Hexagonal SrZn2Pd3 from first principles

SrZn2Pd3 was modelled from SrPt5 (P6/mmm) by replacing Pt by Zn, then replacing 60% of the Zn by Pd in an ordered pattern.

Method
r2SCAN: meta-GGA DFT (our DFT code), gave the structure
HSE06: hybrid DFT (our DFT code), relaxed for itself
PBEsol: plane-wave DFT (our DFT code), relaxed for itself
SevenNet-l3i5: machine-learned potential, relaxed for itself

Computing times, on virtual CPUs of a shared AMD EPYC server
Method | k-points | One run
r2SCAN (our DFT code) | 8×8×9 | 43 s on 1 CPU
r2SCAN (VASP) | 8×8×9 | not given
PBEsol (our DFT code) | 8×8×9 | 24 s on 1 CPU
r2SCAN+SOC (our DFT code) | 8×8×9 | 64 s on 1 CPU
HSE06 (our DFT code) | 7×7×7 | 29 s on 6 CPUs
SevenNet-l3i5 | n/a | under 1 s on 1 CPU
One run is the wall time to compute the 6-atom cell from scratch, at fixed geometry with those k-points, plus any analysis of its bands, orbitals and charges, which differs between methods.

HSE06 tends to make a metal's bands too wide and its moments too large, so a GGA is often nearer to measurement. The density of states is a broadened average over interpolated bands, and can be 20% or more from the value at the Fermi level itself.

Properties
Property | Method and value
Formation energy (eV/atom) | r2SCAN gives −0.680, HSE06 gives −0.763, PBEsol gives −0.631, SevenNet-l3i5 gives −0.629
Volume per atom (Å³) | r2SCAN gives 18.24, HSE06 gives 18.65, PBEsol gives 17.83, SevenNet-l3i5 gives 18.86
Bulk modulus (GPa) | HSE06 gives 92, PBEsol gives 108, SevenNet-l3i5 gives 95
Density of states within 0.4 eV of E_F (states/eV per atom) | r2SCAN gives 0.30, HSE06 gives 0.29, PBEsol gives 0.32
Shear modulus (GPa) | HSE06 gives 45, PBEsol gives 53, SevenNet-l3i5 gives 36
Debye temperature from elasticity (K) | HSE06 gives 298, PBEsol gives 319, SevenNet-l3i5 gives 268

It has no band gap in r2SCAN. It has none in HSE06 either. VdW-DF2 in the program VASP disagrees on the volume per atom, giving 20.61 Å³.

Stability
At 0 K, r2SCAN finds no imaginary vibration at the zone centre.

Structure
The crystal is hexagonal (P6/mmm). Its primitive cell in extended XYZ format, in Å:
6
Lattice="2.8262 0 4.8952 -5.6525 0 0 0 -3.9555 0" pbc="T T T"
Sr 0 0 0
Zn -2.826 0 1.632
Zn 0 0 3.263
Pd 1.413 -1.978 2.448
Pd -1.413 -1.978 2.448
Pd -2.826 -1.978 0